Relaxed structures: Sn4S5Se3

In Sn4S5Se3, every Sn atom was replaced by Zr, Hf or Pt. Each began in the structure of Sn4S5Se3, and the atoms and the lattice relaxed within its symmetry.

Hf4S5Se3 (Cm), relaxed in PBEsol (VASP):
{"group": "Cm", "cell": {"a": 12.548, "b": 7.39, "c": 7.256, "beta": 124.83}, "sites": [["Hf", "2a", 0.1256, 0.5, 0.8765], ["Hf", "2a", 0.1273, 0.5, 0.3779], ["Hf", "4b", 0.3756, 0.2524, 0.3788], ["S", "2a", 0.3725, 0.5, 0.6152], ["S", "4b", 0.1208, 0.2616, 0.6224], ["S", "4b", 0.1303, 0.261, 0.1317], ["Se", "2a", 0.3682, 0, 0.6315], ["Se", "2a", 0.3691, 0, 0.1113], ["Se", "2a", 0.3838, 0.5, 0.1217]]}

Pt4S5Se3 (Cm), held on the lattice of Sn4S5Se3, relaxed in PBEsol (VASP):
{"group": "Cm", "cell": {"a": 12.764, "b": 7.551, "c": 7.375, "beta": 124.63}, "sites": [["Pt", "2a", 0.1251, 0.5, 0.8751], ["Pt", "2a", 0.1274, 0.5, 0.3768], ["Pt", "4b", 0.3747, 0.253, 0.377], ["S", "2a", 0.358, 0.5, 0.5704], ["S", "4b", 0.1029, 0.2945, 0.604], ["S", "4b", 0.1481, 0.2955, 0.148], ["Se", "2a", 0.366, 0.5, 0.1376], ["Se", "2a", 0.3842, 0, 0.6141], ["Se", "2a", 0.388, 0, 0.1681]]}
